Relaxed structures: Y2CI2

One point defect at a time was put into Y2CI2: C vacancy; Y vacancy; I vacancy. The perfect cell has 45 atoms. Its lattice was held, and the atoms relaxed.

A neutral C vacancy in Y2CI2 (P-3m1), 45-atom cell, spin-polarized, relaxed in r2SCAN+D3(BJ):
{"group": "R-3m", "cell": {"a": 11.57, "c": 31.458}, "sites": [["C", "6c", 0, 0, 0.3334], ["C", "18f", 0, 0.3319, 0], ["I", "18h", 0.1096, 0.2193, 0.1084], ["I", "18h", 0.1097, 0.2195, 0.778], ["I", "18h", 0.1099, 0.5549, 0.1104], ["Y", "18h", 0.0932, 0.5466, 0.6242], ["Y", "18h", 0.1103, 0.2206, 0.6243], ["Y", "18h", 0.1104, 0.2207, 0.2921]]}

A neutral C vacancy in Y2CI2 (P-3m1), 45-atom cell, spin-polarized, relaxed in rVV10:
{"group": "R-3m", "cell": {"a": 11.652, "c": 31.429}, "sites": [["C", "6c", 0, 0, 0.3335], ["C", "18f", 0, 0.332, 0], ["I", "18h", 0.1096, 0.2193, 0.1096], ["I", "18h", 0.1098, 0.5549, 0.1118], ["I", "18h", 0.1098, 0.2196, 0.7792], ["Y", "18h", 0.0935, 0.5467, 0.6241], ["Y", "18h", 0.1102, 0.2204, 0.6239], ["Y", "18h", 0.1103, 0.2207, 0.2918]]}

A neutral Y vacancy in Y2CI2 (P-3m1), 45-atom cell, spin-polarized, relaxed in r2SCAN+D3(BJ):
{"group": "R3m", "cell": {"a": 11.57, "c": 31.458}, "sites": [["C", "9b", 0.2107, 0.4214, 0.7816], ["C", "9b", 0.2219, 0.4438, 0.4437], ["C", "9b", 0.222, 0.111, 0.4444], ["I", "3a", 0, 0, 0.2178], ["I", "3a", 0, 0, 0.5542], ["I", "3a", 0, 0, 0.8888], ["I", "9b", 0.1067, 0.2133, 0.0078], ["I", "9b", 0.1107, 0.2213, 0.3334], ["I", "9b", 0.1109, 0.5554, 0.3336], ["I", "18c", 0.0008, 0.3323, 0.2203], ["Y", "3a", 0, 0, 0.4025], ["Y", "3a", 0, 0, 0.7351], ["Y", "9b", 0.1095, 0.219, 0.8192], ["Y", "9b", 0.1096, 0.5548, 0.8169], ["Y", "9b", 0.1111, 0.2222, 0.4858], ["Y", "18c", 0.004, 0.334, 0.4019]]}

A neutral Y vacancy in Y2CI2 (P-3m1), 45-atom cell, spin-polarized, relaxed in rVV10 (doubtful):
{"group": "R3m", "cell": {"a": 11.652, "c": 31.429}, "sites": [["C", "9b", 0.2118, 0.4236, 0.4488], ["C", "9b", 0.2217, 0.4434, 0.1104], ["C", "9b", 0.2219, 0.4438, 0.7772], ["I", "3a", 0, 0, 0.2217], ["I", "3a", 0, 0, 0.5572], ["I", "3a", 0, 0, 0.8874], ["I", "9b", 0.1076, 0.2152, 0.67], ["I", "9b", 0.111, 0.2221, 0.9992], ["I", "9b", 0.1111, 0.2222, 0.3324], ["I", "18c", 0.0003, 0.3352, 0.5552], ["Y", "3a", 0, 0, 0.0687], ["Y", "3a", 0, 0, 0.4021], ["Y", "9b", 0.1092, 0.2184, 0.8171], ["Y", "9b", 0.1103, 0.2207, 0.487], ["Y", "9b", 0.1105, 0.5553, 0.8192], ["Y", "18c", 0.0004, 0.3343, 0.0685]]}

A neutral I vacancy in Y2CI2 (P-3m1), 45-atom cell, relaxed in r2SCAN+D3(BJ):
{"group": "R3m", "cell": {"a": 11.57, "c": 31.458}, "sites": [["C", "9b", 0.2215, 0.1108, 0.7785], ["C", "9b", 0.2218, 0.4435, 0.7783], ["C", "9b", 0.2218, 0.4436, 0.1112], ["I", "3a", 0, 0, 0.2212], ["I", "3a", 0, 0, 0.5545], ["I", "9b", 0.1106, 0.2212, 0.001], ["I", "9b", 0.111, 0.2219, 0.3342], ["I", "9b", 0.111, 0.222, 0.668], ["I", "18c", 0.0004, 0.327, 0.8882], ["Y", "3a", 0, 0, 0.0698], ["Y", "3a", 0, 0, 0.403], ["Y", "3a", 0, 0, 0.7369], ["Y", "9b", 0.1033, 0.5516, 0.4839], ["Y", "9b", 0.1101, 0.5551, 0.8196], ["Y", "9b", 0.1106, 0.5553, 0.1526], ["Y", "18c", 0.0017, 0.3344, 0.0691]]}

A neutral I vacancy in Y2CI2 (P-3m1), 45-atom cell, relaxed in rVV10:
{"group": "R3m", "cell": {"a": 11.652, "c": 31.429}, "sites": [["C", "9b", 0.2215, 0.1108, 0.4452], ["C", "9b", 0.2218, 0.4436, 0.445], ["C", "9b", 0.2218, 0.4436, 0.7778], ["I", "3a", 0, 0, 0.2225], ["I", "3a", 0, 0, 0.8892], ["I", "9b", 0.1105, 0.221, 0.6664], ["I", "9b", 0.111, 0.2219, 0.3334], ["I", "9b", 0.111, 0.222, 0.9996], ["I", "18c", 0.0003, 0.3269, 0.5562], ["Y", "3a", 0, 0, 0.0694], ["Y", "3a", 0, 0, 0.4032], ["Y", "3a", 0, 0, 0.7363], ["Y", "9b", 0.1036, 0.5518, 0.1509], ["Y", "9b", 0.1101, 0.555, 0.4866], ["Y", "9b", 0.1106, 0.5553, 0.8196], ["Y", "18c", 0.0017, 0.3344, 0.7355]]}
